Relaxed structures: SbSeI

In SbSeI, one Se atom in 8 was replaced by S, As or Br. All runs used one cell of 24 atoms, in which the atoms and the lattice relaxed.

SbSeI (Pnma), relaxed in PBE+D3(BJ) (VASP):
{"group": "Pnma", "cell": {"a": 8.618, "b": 4.112, "c": 10.413}, "sites": [["I", "4c", 0.0159, 0.75, 0.3274], ["Sb", "4c", 0.1234, 0.75, 0.8709], ["Se", "4c", 0.1689, 0.25, 0.0495]]}

SbSeI (Pnma), relaxed in r2SCAN+rVV10 (VASP):
{"group": "Pnma", "cell": {"a": 8.832, "b": 4.145, "c": 10.529}, "sites": [["I", "4c", 0.0155, 0.75, 0.3254], ["Sb", "4c", 0.1152, 0.75, 0.8706], ["Se", "4c", 0.1647, 0.25, 0.0458]]}

S substituting for Se in SbSeI (Pnma), 1 in 8, relaxed in PBE+D3(BJ) (VASP):
24
Lattice="0 -8.2079 0 8.5989 0 0.0115 0.0138 4.104 10.3847" pbc="T T T"
S 7.263 -5.13 0.462
Se 7.146 -1.026 0.55
Sb 1.031 -5.13 1.317
Sb 1.069 -1.026 1.352
I 4.178 -7.17 1.779
I 4.178 -3.09 1.779
I 8.447 -3.09 3.407
I 8.447 1.038 3.407
Sb 5.366 -5.13 3.845
Sb 5.365 -1.026 3.847
Se 2.845 -5.13 4.684
Se 2.844 -1.026 4.677
Se 5.757 -3.074 5.711
Se 5.757 1.022 5.711
Sb 3.245 -3.075 6.542
Sb 3.245 1.023 6.542
I 0.091 -5.13 7.024
I 0.138 -1.026 6.988
I 4.467 -1.026 8.614
I 4.452 3.078 8.6
Sb 7.54 -3.049 9.093
Sb 7.54 0.997 9.093
Se 1.471 -3.087 9.866
Se 1.471 1.035 9.866

As substituting for Se in SbSeI (Pnma), 1 in 8, spin-polarized, relaxed in PBE+D3(BJ) (VASP):
24
Lattice="0 -8.1726 0 8.6533 0 0.0039 0.004 4.0863 10.42" pbc="T T T"
As 7.123 -5.108 0.549
Se 7.222 -1.022 0.519
Sb 1.058 -5.108 1.28
Sb 1.11 -1.022 1.333
I 4.196 -7.167 1.809
I 4.196 -3.048 1.809
I 8.47 -3.069 3.349
I 8.47 1.026 3.349
Sb 5.371 -5.108 3.89
Sb 5.379 -1.022 3.888
Se 2.839 -5.108 4.711
Se 2.852 -1.022 4.709
Se 5.778 -3.071 5.752
Se 5.778 1.028 5.752
Sb 3.254 -3.07 6.581
Sb 3.254 1.027 6.581
I 0.18 -5.108 6.921
I 0.132 -1.022 6.987
I 4.481 -1.022 8.646
I 4.482 3.065 8.644
Sb 7.625 -3.035 9.141
Sb 7.625 0.992 9.141
Se 1.507 -3.081 9.872
Se 1.507 1.038 9.872

Br substituting for Se in SbSeI (Pnma), 1 in 8, relaxed in PBE+D3(BJ) (VASP):
24
Lattice="0 -8.2632 0 8.6145 0 0.0666 0.0799 4.1316 10.4615" pbc="T T T"
Br 7.09 -5.164 0.592
Se 7.151 -1.033 0.585
Sb 1.508 -5.164 1.332
Sb 1.051 -1.033 1.411
I 4.139 -7.257 1.862
I 4.139 -3.072 1.862
I 8.508 -3.096 3.457
I 8.508 1.031 3.457
Sb 5.441 -1.033 3.898
Sb 5.379 -5.164 3.956
Se 2.854 -5.164 4.748
Se 2.914 -1.033 4.741
Se 5.794 -3.119 5.771
Se 5.794 1.053 5.771
Sb 3.284 -3.074 6.6
Sb 3.284 1.009 6.6
I 0.131 -1.033 7.045
I 0.113 -5.164 7.11
I 4.482 -1.033 8.616
I 4.508 3.099 8.679
Sb 7.612 -3.152 9.163
Sb 7.612 1.086 9.163
Se 1.519 -3.066 9.96
Se 1.519 1 9.96

Br substituting for Se in SbSeI (Pnma), 1 in 8, relaxed in r2SCAN+rVV10 (VASP):
24
Lattice="0 -8.3151 0 8.8715 0 0.1084 0.132 4.1576 10.5923" pbc="T T T"
Br 7.275 -5.197 0.59
Se 7.415 -1.039 0.605
Sb 1.528 -5.197 1.268
Sb 0.986 -1.039 1.489
I 4.275 -7.319 1.928
I 4.275 -3.075 1.928
I 8.799 -3.096 3.525
I 8.799 1.017 3.525
Sb 5.51 -1.039 3.936
Sb 5.484 -5.197 4.021
Se 3.011 -5.197 4.873
Se 3.055 -1.039 4.883
Se 5.956 -3.145 5.812
Se 5.956 1.066 5.812
Sb 3.501 -3.105 6.719
Sb 3.501 1.027 6.719
I 0.13 -1.039 7.142
I 0.153 -5.197 7.237
I 4.668 -1.039 8.713
I 4.683 3.118 8.799
Sb 7.962 -3.155 9.336
Sb 7.962 1.076 9.336
Se 1.58 -3.067 10.104
Se 1.58 0.989 10.104
